Relaxed structures: Y2ScAs2

One point defect at a time was put into Y2ScAs2: Sc vacancy; Y vacancy; As interstitial. The perfect cell has 30 atoms. Its lattice was held, and the atoms relaxed.

Y2ScAs2 (P4/mbm), relaxed in r2SCAN:
{"group": "P4/mbm", "cell": {"a": 7.551, "c": 3.988}, "sites": [["As", "4h", 0.154, 0.346, 0.5], ["Sc", "2b", 0, 0, 0.5], ["Y", "4g", 0.1558, 0.6558, 0]]}

Y2ScAs2 (P4/mbm), relaxed in PBEsol:
{"group": "P4/mbm", "cell": {"a": 7.448, "c": 3.948}, "sites": [["As", "4h", 0.1512, 0.3488, 0.5], ["Sc", "2b", 0, 0, 0.5], ["Y", "4g", 0.1566, 0.6566, 0]]}

A neutral Sc vacancy in Y2ScAs2 (P4/mbm), 30-atom cell, relaxed in r2SCAN:
{"group": "P4/m", "cell": {"a": 7.551, "c": 11.963}, "sites": [["As", "4j", 0.1595, 0.3595, 0], ["As", "8l", 0.155, 0.3456, 0.3322], ["Sc", "1c", 0.5, 0.5, 0], ["Sc", "2g", 0, 0, 0.3468], ["Sc", "2h", 0.5, 0.5, 0.3319], ["Y", "4k", 0.1575, 0.6527, 0.5], ["Y", "8l", 0.1514, 0.6657, 0.1609]]}

A neutral Sc vacancy in Y2ScAs2 (P4/mbm), 30-atom cell, relaxed in PBEsol:
{"group": "P4/m", "cell": {"a": 7.448, "c": 11.844}, "sites": [["As", "4j", 0.1554, 0.3597, 0], ["As", "8l", 0.1515, 0.3492, 0.3321], ["Sc", "1c", 0.5, 0.5, 0], ["Sc", "2g", 0, 0, 0.3466], ["Sc", "2h", 0.5, 0.5, 0.3311], ["Y", "4k", 0.1583, 0.6543, 0.5], ["Y", "8l", 0.1537, 0.6647, 0.1615]]}

A neutral Y vacancy in Y2ScAs2 (P4/mbm), 30-atom cell, relaxed in r2SCAN:
{"group": "Amm2", "cell": {"a": 11.963, "b": 10.678, "c": 10.678}, "sites": [["As", "2b", 0.5, 0, 0.1553], ["As", "2b", 0.5, 0, 0.8422], ["As", "4c", 0.1605, 0, 0.1597], ["As", "4c", 0.1629, 0, 0.8408], ["As", "4e", 0.5, 0.1554, 0.4984], ["As", "8f", 0.1705, 0.1594, 0.4971], ["Sc", "4e", 0.5, 0.2493, 0.7487], ["Sc", "8f", 0.161, 0.2447, 0.7481], ["Y", "2a", 0, 0, 0.3773], ["Y", "4c", 0.3296, 0, 0.6544], ["Y", "4c", 0.33, 0, 0.3432], ["Y", "4d", 0, 0.1534, 0.0005], ["Y", "8f", 0.3324, 0.1532, 0.9991]]}

A neutral Y vacancy in Y2ScAs2 (P4/mbm), 30-atom cell, relaxed in PBEsol:
{"group": "Amm2", "cell": {"a": 11.844, "b": 10.533, "c": 10.533}, "sites": [["As", "2b", 0.5, 0, 0.1526], ["As", "2b", 0.5, 0, 0.8461], ["As", "4c", 0.1609, 0, 0.1566], ["As", "4c", 0.1614, 0, 0.8417], ["As", "4e", 0.5, 0.1524, 0.4989], ["As", "8f", 0.1704, 0.1561, 0.4972], ["Sc", "4e", 0.5, 0.2495, 0.7491], ["Sc", "8f", 0.1615, 0.2452, 0.7482], ["Y", "2a", 0, 0, 0.3737], ["Y", "4c", 0.3305, 0, 0.343], ["Y", "4c", 0.3306, 0, 0.6557], ["Y", "4d", 0, 0.1546, 0.0008], ["Y", "8f", 0.3324, 0.154, 0.9994]]}

A neutral As interstitial in Y2ScAs2 (P4/mbm), 30-atom cell, relaxed in r2SCAN:
{"group": "P4/m", "cell": {"a": 7.551, "c": 11.963}, "sites": [["As", "1c", 0.5, 0.5, 0], ["As", "4k", 0.1531, 0.3457, 0.5], ["As", "8l", 0.1472, 0.3422, 0.1718], ["Sc", "1b", 0, 0, 0.5], ["Sc", "1d", 0.5, 0.5, 0.5], ["Sc", "2g", 0, 0, 0.1737], ["Sc", "2h", 0.5, 0.5, 0.2034], ["Y", "4j", 0.1587, 0.6585, 0], ["Y", "8l", 0.1525, 0.6571, 0.3366]]}

A neutral As interstitial in Y2ScAs2 (P4/mbm), 30-atom cell, relaxed in PBEsol:
{"group": "P4/m", "cell": {"a": 7.448, "c": 11.844}, "sites": [["As", "1c", 0.5, 0.5, 0], ["As", "4k", 0.151, 0.3491, 0.5], ["As", "8l", 0.1457, 0.346, 0.1716], ["Sc", "1b", 0, 0, 0.5], ["Sc", "1d", 0.5, 0.5, 0.5], ["Sc", "2g", 0, 0, 0.1729], ["Sc", "2h", 0.5, 0.5, 0.2042], ["Y", "4j", 0.1579, 0.6593, 0], ["Y", "8l", 0.1534, 0.6581, 0.3365]]}
